Relaxed structures: HgZn3Se2Te2

In HgZn3Se2Te2, one Zn atom in 12 (next to 4 Se) was replaced by Mg or In. All runs used one cell of 32 atoms, in which the atoms and the lattice relaxed.

HgZn3Se2Te2 (P3m1), relaxed in B3LYP:
{"group": "P3m1", "cell": {"a": 4.327, "c": 14.307}, "sites": [["Hg", "1b", "1/3", "2/3", 0.9814], ["Se", "1b", "1/3", "2/3", 0.7931], ["Se", "1c", "2/3", "1/3", 0.566], ["Te", "1b", "1/3", "2/3", 0.3249], ["Te", "1c", "2/3", "1/3", 0.0708], ["Zn", "1b", "1/3", "2/3", 0.5136], ["Zn", "1c", "2/3", "1/3", 0.2588], ["Zn", "1c", "2/3", "1/3", 0.7414]]}

HgZn3Se2Te2 (P3m1), relaxed in HSE06:
{"group": "P3m1", "cell": {"a": 4.255, "c": 14.07}, "sites": [["Hg", "1c", "2/3", "1/3", 0.9805], ["Se", "1a", 0, 0, 0.5659], ["Se", "1c", "2/3", "1/3", 0.793], ["Te", "1a", 0, 0, 0.0702], ["Te", "1c", "2/3", "1/3", 0.3251], ["Zn", "1a", 0, 0, 0.2585], ["Zn", "1a", 0, 0, 0.742], ["Zn", "1c", "2/3", "1/3", 0.5146]]}

Mg substituting for Zn (next to 4 Se) in HgZn3Se2Te2 (P3m1), 1 in 12, relaxed in r2SCAN:
{"group": "P3m1", "cell": {"a": 8.499, "c": 14.055}, "sites": [["Hg", "1b", "1/3", "2/3", 0.9746], ["Hg", "3d", 0.3385, 0.1693, 0.9826], ["Mg", "1a", 0, 0, 0.7455], ["Se", "1a", 0, 0, 0.5622], ["Se", "1b", "1/3", "2/3", 0.7885], ["Se", "3d", 0.344, 0.172, 0.7942], ["Se", "3d", 0.5003, 0.0006, 0.5653], ["Te", "1a", 0, 0, 0.0698], ["Te", "1b", "1/3", "2/3", 0.3267], ["Te", "3d", 0.0049, 0.5025, 0.0727], ["Te", "3d", 0.333, 0.1665, 0.3245], ["Zn", "1a", 0, 0, 0.2573], ["Zn", "1b", "1/3", "2/3", 0.5153], ["Zn", "3d", 0.0006, 0.5003, 0.26], ["Zn", "3d", 0.3329, 0.1665, 0.5132], ["Zn", "3d", 0.5017, 0.0035, 0.7408]]}

Mg substituting for Zn (next to 4 Se) in HgZn3Se2Te2 (P3m1), 1 in 12, relaxed in PBEsol:
{"group": "P3m1", "cell": {"a": 8.44, "c": 13.957}, "sites": [["Hg", "1b", "1/3", "2/3", 0.9741], ["Hg", "3d", 0.3386, 0.1693, 0.9824], ["Mg", "1a", 0, 0, 0.7457], ["Se", "1a", 0, 0, 0.5614], ["Se", "1b", "1/3", "2/3", 0.7882], ["Se", "3d", 0.3453, 0.1727, 0.7946], ["Se", "3d", 0.5003, 0.0006, 0.565], ["Te", "1a", 0, 0, 0.0696], ["Te", "1b", "1/3", "2/3", 0.3267], ["Te", "3d", 0.0053, 0.5027, 0.0726], ["Te", "3d", 0.333, 0.1665, 0.3244], ["Zn", "1a", 0, 0, 0.2574], ["Zn", "1b", "1/3", "2/3", 0.5159], ["Zn", "3d", 0.0007, 0.5003, 0.2601], ["Zn", "3d", 0.3331, 0.1666, 0.5136], ["Zn", "3d", 0.5015, 0.003, 0.7408]]}

Mg substituting for Zn (next to 4 Se) in HgZn3Se2Te2 (P3m1), 1 in 12, relaxed in r2SCAN+rVV10:
{"group": "P3m1", "cell": {"a": 8.447, "c": 13.992}, "sites": [["Hg", "1b", "1/3", "2/3", 0.9738], ["Hg", "3d", 0.3391, 0.1695, 0.9823], ["Mg", "1a", 0, 0, 0.7458], ["Se", "1a", 0, 0, 0.5624], ["Se", "1b", "1/3", "2/3", 0.7881], ["Se", "3d", 0.3442, 0.1721, 0.7942], ["Se", "3d", 0.5004, 0.0007, 0.5652], ["Te", "1a", 0, 0, 0.0696], ["Te", "1b", "1/3", "2/3", 0.327], ["Te", "3d", 0.0054, 0.5027, 0.0731], ["Te", "3d", 0.3328, 0.1664, 0.3246], ["Zn", "1a", 0, 0, 0.2569], ["Zn", "1b", "1/3", "2/3", 0.5155], ["Zn", "3d", 0.0006, 0.5003, 0.26], ["Zn", "3d", 0.3329, 0.1664, 0.5133], ["Zn", "3d", 0.5017, 0.0033, 0.7408]]}

Mg substituting for Zn (next to 4 Se) in HgZn3Se2Te2 (P3m1), 1 in 12, relaxed in B3LYP:
{"group": "P3m1", "cell": {"a": 8.677, "c": 14.328}, "sites": [["Hg", "1b", "1/3", "2/3", 0.9779], ["Hg", "3d", 0.3366, 0.1683, 0.9834], ["Mg", "1a", 0, 0, 0.7447], ["Se", "1a", 0, 0, 0.5634], ["Se", "1b", "1/3", "2/3", 0.7911], ["Se", "3d", 0.3412, 0.1706, 0.7946], ["Se", "3d", 0.5002, 0.0004, 0.5656], ["Te", "1a", 0, 0, 0.0697], ["Te", "1b", "1/3", "2/3", 0.3255], ["Te", "3d", 0.003, 0.5015, 0.0713], ["Te", "3d", 0.3333, 0.1667, 0.324], ["Zn", "1a", 0, 0, 0.258], ["Zn", "1b", "1/3", "2/3", 0.5142], ["Zn", "3d", 0.0005, 0.5002, 0.2593], ["Zn", "3d", 0.3327, 0.1663, 0.5127], ["Zn", "3d", 0.5016, 0.0031, 0.741]]}

Mg substituting for Zn (next to 4 Se) in HgZn3Se2Te2 (P3m1), 1 in 12, relaxed in HSE06:
{"group": "P3m1", "cell": {"a": 8.541, "c": 14.077}, "sites": [["Hg", "1b", "1/3", "2/3", 0.9772], ["Hg", "3d", 0.3369, 0.1685, 0.9831], ["Mg", "1a", 0, 0, 0.7457], ["Se", "1a", 0, 0, 0.5625], ["Se", "1b", "1/3", "2/3", 0.7908], ["Se", "3d", 0.3428, 0.1714, 0.795], ["Se", "3d", 0.5002, 0.0004, 0.5654], ["Te", "1a", 0, 0, 0.0686], ["Te", "1b", "1/3", "2/3", 0.3257], ["Te", "3d", 0.0034, 0.5017, 0.0706], ["Te", "3d", 0.3332, 0.1666, 0.3239], ["Zn", "1a", 0, 0, 0.2574], ["Zn", "1b", "1/3", "2/3", 0.5153], ["Zn", "3d", 0.0006, 0.5003, 0.259], ["Zn", "3d", 0.333, 0.1665, 0.5135], ["Zn", "3d", 0.5013, 0.0026, 0.7417]]}

In substituting for Zn (next to 4 Se) in HgZn3Se2Te2 (P3m1), 1 in 12, spin-polarized, relaxed in r2SCAN:
{"group": "P3m1", "cell": {"a": 8.571, "c": 14.041}, "sites": [["Hg", "1b", "1/3", "2/3", 0.972], ["Hg", "3d", 0.3421, 0.171, 0.9866], ["In", "1a", 0, 0, 0.7543], ["Se", "1a", 0, 0, 0.559], ["Se", "1b", "1/3", "2/3", 0.7859], ["Se", "3d", 0.3617, 0.1809, 0.7967], ["Se", "3d", 0.5001, 0.0003, 0.5634], ["Te", "1a", 0, 0, 0.0672], ["Te", "1b", "1/3", "2/3", 0.3262], ["Te", "3d", 0.0086, 0.5043, 0.073], ["Te", "3d", 0.3325, 0.1662, 0.3232], ["Zn", "1a", 0, 0, 0.2557], ["Zn", "1b", "1/3", "2/3", 0.5149], ["Zn", "3d", 0.0009, 0.5004, 0.2609], ["Zn", "3d", 0.3345, 0.1672, 0.5125], ["Zn", "3d", 0.5014, 0.0027, 0.7386]]}

In substituting for Zn (next to 4 Se) in HgZn3Se2Te2 (P3m1), 1 in 12, spin-polarized, relaxed in PBEsol:
{"group": "P3m1", "cell": {"a": 8.508, "c": 13.937}, "sites": [["Hg", "1b", "1/3", "2/3", 0.9715], ["Hg", "3d", 0.3419, 0.1709, 0.9876], ["In", "1a", 0, 0, 0.751], ["Se", "1a", 0, 0, 0.5571], ["Se", "1b", "1/3", "2/3", 0.7856], ["Se", "3d", 0.3588, 0.1794, 0.7973], ["Se", "3d", 0.5001, 0.0003, 0.5629], ["Te", "1a", 0, 0, 0.0676], ["Te", "1b", "1/3", "2/3", 0.3263], ["Te", "3d", 0.0098, 0.5049, 0.073], ["Te", "3d", 0.3326, 0.1663, 0.3231], ["Zn", "1a", 0, 0, 0.2562], ["Zn", "1b", "1/3", "2/3", 0.5155], ["Zn", "3d", 0.001, 0.5005, 0.261], ["Zn", "3d", 0.3357, 0.1679, 0.513], ["Zn", "3d", 0.5009, 0.0018, 0.7384]]}

In substituting for Zn (next to 4 Se) in HgZn3Se2Te2 (P3m1), 1 in 12, spin-polarized, relaxed in r2SCAN+rVV10:
{"group": "P3m1", "cell": {"a": 8.519, "c": 13.972}, "sites": [["Hg", "1b", "1/3", "2/3", 0.9718], ["Hg", "3d", 0.3427, 0.1713, 0.9859], ["In", "1a", 0, 0, 0.7559], ["Se", "1a", 0, 0, 0.5601], ["Se", "1b", "1/3", "2/3", 0.7857], ["Se", "3d", 0.3624, 0.1812, 0.7964], ["Se", "3d", 0.5001, 0.0002, 0.5631], ["Te", "1a", 0, 0, 0.0666], ["Te", "1b", "1/3", "2/3", 0.3263], ["Te", "3d", 0.0087, 0.5044, 0.0734], ["Te", "3d", 0.332, 0.166, 0.3235], ["Zn", "1a", 0, 0, 0.2549], ["Zn", "1b", "1/3", "2/3", 0.5149], ["Zn", "3d", 0.0006, 0.5003, 0.2611], ["Zn", "3d", 0.334, 0.167, 0.5129], ["Zn", "3d", 0.5009, 0.0018, 0.7383]]}
